Relaxed structures: TiTaCN

The amount of O in TiTaCN was varied, by putting it in place of one N atom in cells of 28 and 16 atoms. In each cell the atoms and the lattice relaxed.

O substituting for N in TiTaCN (R3m), 14.3% O, relaxed in r2SCAN (VASP):
{"group": "R3", "cell": {"a": 8.17, "c": 15.237}, "sites": [["C", "3a", 0, 0, 0.4269], ["C", "9b", 0.0483, 0.8109, 0.0924], ["C", "9b", 0.1446, 0.4297, 0.4273], ["N", "9b", 0.0492, 0.809, 0.5962], ["N", "9b", 0.1421, 0.4266, 0.9292], ["O", "3a", 0, 0, 0.9282], ["Ta", "3a", 0, 0, 0.1757], ["Ta", "9b", 0.0468, 0.8011, 0.8395], ["Ta", "9b", 0.1423, 0.4291, 0.1759], ["Ti", "3a", 0, 0, 0.6825], ["Ti", "9b", 0.0461, 0.809, 0.3492], ["Ti", "9b", 0.1349, 0.422, 0.6858]]}

O substituting for N in TiTaCN (R3m), 14.3% O, relaxed in PBEsol (VASP):
{"group": "R3", "cell": {"a": 8.118, "c": 15.112}, "sites": [["C", "3a", 0, 0, 0.5735], ["C", "9b", 0.0484, 0.2373, 0.2399], ["C", "9b", 0.1443, 0.7149, 0.5746], ["N", "9b", 0.0489, 0.24, 0.7369], ["N", "9b", 0.1423, 0.7158, 0.07], ["O", "3a", 0, 0, 0.0713], ["Ta", "3a", 0, 0, 0.8236], ["Ta", "9b", 0.0468, 0.2377, 0.4902], ["Ta", "9b", 0.1357, 0.7137, 0.8266], ["Ti", "3a", 0, 0, 0.3183], ["Ti", "9b", 0.0469, 0.2451, 0.9815], ["Ti", "9b", 0.1423, 0.7129, 0.3181]]}

O substituting for N in TiTaCN (R3m), 25% O, relaxed in r2SCAN (VASP):
{"group": "R3m", "cell": {"a": 6.186, "c": 15.245}, "sites": [["C", "3a", 0, 0, 0.4958], ["C", "9b", 0.0006, 0.5003, 0.4987], ["N", "9b", 0.0009, 0.5005, 0.0012], ["O", "3a", 0, 0, 0.999], ["Ta", "3a", 0, 0, 0.2458], ["Ta", "9b", 0.0153, 0.5076, 0.2452], ["Ti", "3a", 0, 0, 0.7558], ["Ti", "9b", 0.173, 0.3461, 0.0895]]}

O substituting for N in TiTaCN (R3m), 25% O, relaxed in PBEsol (VASP):
{"group": "R3m", "cell": {"a": 6.148, "c": 15.109}, "sites": [["C", "3a", 0, 0, 0.0035], ["C", "9b", 0.1668, 0.3336, 0.3354], ["N", "9b", 0.167, 0.3341, 0.8319], ["O", "3a", 0, 0, 0.5003], ["Ta", "3a", 0, 0, 0.2534], ["Ta", "9b", 0.1727, 0.3454, 0.5876], ["Ti", "3a", 0, 0, 0.7453], ["Ti", "9b", 0.0123, 0.5062, 0.7444]]}
